Computed properties of Sr2Li2CuAgO4 (C2)

Sr2Li2CuAgO4 was derived from SrCu2O2 (I41/amd) by making a 2 + 2 superlattice of Cu and Li (001) planes, then replacing 50% of the Cu by Ag in an ordered pattern.

How was it computed?
We optimised the atoms and lattice with plane-wave HSE06 in VASP, keeping the symmetry. For comparison we relaxed it with r2SCAN (VASP) and the machine-learned potential SevenNet-0.

Computing times, on virtual CPUs of a shared AMD EPYC server
Method | k-points | One run
HSE06 (VASP) | 3×3×2 | 14 min on 16 CPUs
r2SCAN (VASP) | 4×4×2 | 4.5 min on 4 CPUs
DD-r2SCANH (VASP) | 2×2×1 | 7.2 min on 2 CPUs
G0W0@r2SCAN (VASP) | 2×2×1 | 8.6 min on 16 CPUs
evGW0@PBEsol (VASP) | 2×2×1 | 10 min on 16 CPUs
SevenNet-0 | n/a | under 1 s on 1 CPU
One run is the wall time to compute the 20-atom cell from scratch, at fixed geometry with those k-points, plus any analysis of its bands, orbitals and charges, which differs between methods. One run of DD-r2SCANH (VASP) leaves out the run for its permittivity. Semilocal runs correct the energies, forces and stresses of HSE06 (VASP) for a coarse k-mesh, and a single run's time leaves them out.

The HSE06 k-mesh is coarse, which can put its gap about 0.1 eV off.

Where are the atoms?
data_Sr2Li2CuAgO4
_symmetry_space_group_name_H-M 'C2'
_symmetry_Int_Tables_number 5
_cell_length_a 7.7
_cell_length_b 7.608
_cell_length_c 10.057
_cell_angle_alpha 90
_cell_angle_beta 90.12
_cell_angle_gamma 90
loop_
_atom_site_label
_atom_site_fract_x
_atom_site_fract_y
_atom_site_fract_z
O1 0.2575 0.2613 0.006
O2 0.2492 0.2361 0.5166
O3 0.0279 0.0378 0.2335
O4 0.008 0.5048 0.2458
Li1 0.1238 0.3436 0.1443
Ag1 0.3881 0.3882 0.3773
Li2 0.3689 0.1082 0.1208
Cu1 0.139 0.1346 0.376
Sr1 0 0.9855 0
Sr2 0 0.4945 0.5
Sr3 0.2478 0.7455 0.238

What does the calculation predict?
Method | Band gap (eV) | Formation energy (eV/atom) | Volume per atom (Å³) | Bulk modulus (GPa)
HSE06 | 3.26 | −1.699 | 14.73 | n/a
r2SCAN | 2.12 | −1.832 | 14.48 | n/a
SevenNet-0 | n/a | −1.652 | 15.09 | 58

In HSE06 the gap is nearly direct in this ordered cell; the valence edge is mainly Cu d, O p and Ag d. The self-consistent evGW0@PBEsol in the program VASP gives a band gap of 3.20 eV.

What is known of its stability?
At 0 K, SevenNet-0 finds no imaginary vibration in a supercell of 80 atoms. Its HSE06 energy of mixing from SrLiCuO2 and SrLiAgO2 in the P-4m2 structure is −11 meV/atom.